Relaxed structures: Hf2TeSe3

The amount of Nb in Hf2TeSe3 was varied, by putting it in place of one Hf atom (next to 4 Se and 2 Te) in cells of 36, 24 and 12 atoms. In each cell the atoms and the lattice relaxed.

Hf2TeSe3 (P-3m1), relaxed in r2SCAN+D3(BJ) (VASP):
{"group": "P-3m1", "cell": {"a": 7.59, "c": 6.427}, "sites": [["Hf", "1a", 0, 0, 0], ["Hf", "3e", 0, 0.5, 0], ["Se", "6i", 0.1668, 0.3336, 0.2371], ["Te", "2d", "1/3", "2/3", 0.7138]]}

Nb substituting for Hf (next to 4 Se and 2 Te) in Hf2TeSe3 (P-3m1), 8.33% Nb, relaxed in r2SCAN+D3(BJ) (VASP):
36
Lattice="-3.7727 6.5279 6.426 3.7727 6.5203 -6.418 -7.546 -0.0039 -6.4224" pbc="T T T"
Te -3.782 4.339 -8.267
Se -5.662 7.619 -7.95
Se -1.884 7.605 -7.95
Hf -5.677 3.234 -6.425
Hf -1.887 3.258 -6.42
Hf -3.783 6.521 -6.415
Hf 0.003 6.522 -6.415
Hf -5.677 9.806 -6.413
Se -3.782 2.168 -4.889
Se -5.664 5.419 -4.888
Se -1.884 5.435 -4.885
Se 1.919 5.462 -4.885
Se -7.546 8.703 -4.879
Se 0.009 8.696 -4.879
Se -5.691 11.986 -4.884
Te -7.545 2.119 -4.571
Te -3.784 8.706 -4.57
Te -3.762 4.338 -1.844
Te -0.001 10.926 -1.843
Se -1.855 1.059 -1.53
Se -7.555 4.348 -1.535
Se 0 4.341 -1.535
Se -9.465 7.582 -1.529
Se -5.662 7.61 -1.53
Se -1.882 7.625 -1.527
Se -3.764 10.877 -1.525
Nb 0 0 0
Hf -1.869 3.239 -0.001
Hf -5.659 3.262 0.002
Hf -7.549 6.523 0
Hf -3.763 6.523 0
Hf 0 6.524 0.004
Hf -1.869 9.811 0.011
Se -5.662 5.439 1.536
Se -1.884 5.425 1.536
Te -3.764 8.706 1.853

Nb substituting for Hf (next to 4 Se and 2 Te) in Hf2TeSe3 (P-3m1), 8.33% Nb, relaxed in PBE+D3(BJ) (GPAW):
36
Lattice="-3.7198 6.4381 6.2682 3.72 6.4353 -6.2652 -7.4401 -0.0016 -6.2669" pbc="T T T"
Te -3.729 4.283 -8.142
Se -5.583 7.517 -7.848
Se -1.85 7.502 -7.847
Hf -5.596 3.19 -6.269
Hf -1.86 3.217 -6.266
Hf -3.724 6.436 -6.261
Hf 0.02 6.438 -6.261
Hf -5.598 9.679 -6.264
Se -3.729 2.136 -4.684
Se -5.585 5.351 -4.685
Se -1.849 5.368 -4.683
Se 1.901 5.391 -4.681
Se -7.44 8.584 -4.678
Se 0.01 8.579 -4.676
Se -5.62 11.827 -4.682
Te -7.438 2.087 -4.394
Te -3.731 8.592 -4.391
Te -3.709 4.28 -1.872
Te -0.002 10.784 -1.869
Se -1.82 1.045 -1.582
Se -7.45 4.293 -1.588
Se 0 4.288 -1.586
Se -9.341 7.48 -1.583
Se -5.591 7.504 -1.581
Se -1.855 7.521 -1.579
Se -3.71 10.736 -1.58
Nb 0 0 0
Hf -5.58 3.218 0.001
Hf -1.842 3.193 0
Hf -7.46 6.434 -0.003
Hf -3.715 6.436 -0.003
Hf 0 6.437 0.002
Hf -1.843 9.682 0.005
Se -5.59 5.369 1.584
Se -1.857 5.354 1.584
Te -3.711 8.589 1.878

Nb substituting for Hf (next to 4 Se and 2 Te) in Hf2TeSe3 (P-3m1), 12.5% Nb, relaxed in r2SCAN+D3(BJ) (VASP):
{"group": "C2/m", "cell": {"a": 13.011, "b": 7.528, "c": 12.84, "beta": 90.03}, "sites": [["Hf", "2b", 0, 0.5, 0], ["Hf", "2c", 0, 0, 0.5], ["Hf", "2d", 0, 0.5, 0.5], ["Hf", "4e", 0.25, 0.25, 0], ["Hf", "4f", 0.25, 0.25, 0.5], ["Nb", "2a", 0, 0, 0], ["Se", "4i", 0.1666, 0.5, 0.88], ["Se", "4i", 0.1668, 0.5, 0.3801], ["Se", "8j", 0.0821, 0.2467, 0.1195], ["Se", "8j", 0.0833, 0.2499, 0.6199], ["Te", "4i", 0.1641, 0, 0.8567], ["Te", "4i", 0.1666, 0, 0.3557]]}

Nb substituting for Hf (next to 4 Se and 2 Te) in Hf2TeSe3 (P-3m1), 12.5% Nb, relaxed in PBE+D3(BJ) (GPAW):
{"group": "C2/m", "cell": {"a": 12.834, "b": 7.419, "c": 12.535, "beta": 90.02}, "sites": [["Hf", "2b", 0, 0.5, 0], ["Hf", "2c", 0, 0, 0.5], ["Hf", "2d", 0, 0.5, 0.5], ["Hf", "4e", 0.25, 0.25, 0], ["Hf", "4f", 0.25, 0.25, 0.5], ["Nb", "2a", 0, 0, 0], ["Se", "4i", 0.1663, 0.5, 0.873], ["Se", "4i", 0.1666, 0.5, 0.3731], ["Se", "8j", 0.0819, 0.2462, 0.1262], ["Se", "8j", 0.0832, 0.2503, 0.6268], ["Te", "4i", 0.1638, 0, 0.8513], ["Te", "4i", 0.1666, 0, 0.3498]]}

Nb substituting for Hf (next to 4 Se and 2 Te) in Hf2TeSe3 (P-3m1), 25% Nb, relaxed in r2SCAN+D3(BJ) (VASP):
{"group": "C2/m", "cell": {"a": 12.866, "b": 7.462, "c": 6.418, "beta": 90.04}, "sites": [["Hf", "2b", 0, 0.5, 0], ["Hf", "4e", 0.25, 0.25, 0], ["Nb", "2a", 0, 0, 0], ["Se", "4i", 0.1667, 0.5, 0.7572], ["Se", "8j", 0.082, 0.2469, 0.2417], ["Te", "4i", 0.1642, 0, 0.711]]}

Nb substituting for Hf (next to 4 Se and 2 Te) in Hf2TeSe3 (P-3m1), 25% Nb, relaxed in PBE+D3(BJ) (GPAW):
{"group": "C2/m", "cell": {"a": 12.669, "b": 7.332, "c": 6.267, "beta": 90.01}, "sites": [["Hf", "2b", 0, 0.5, 0], ["Hf", "4e", 0.25, 0.25, 0], ["Nb", "2a", 0, 0, 0], ["Se", "4i", 0.1664, 0.5, 0.2577], ["Se", "8j", 0.0818, 0.2464, 0.7443], ["Te", "4i", 0.1639, 0, 0.3003]]}
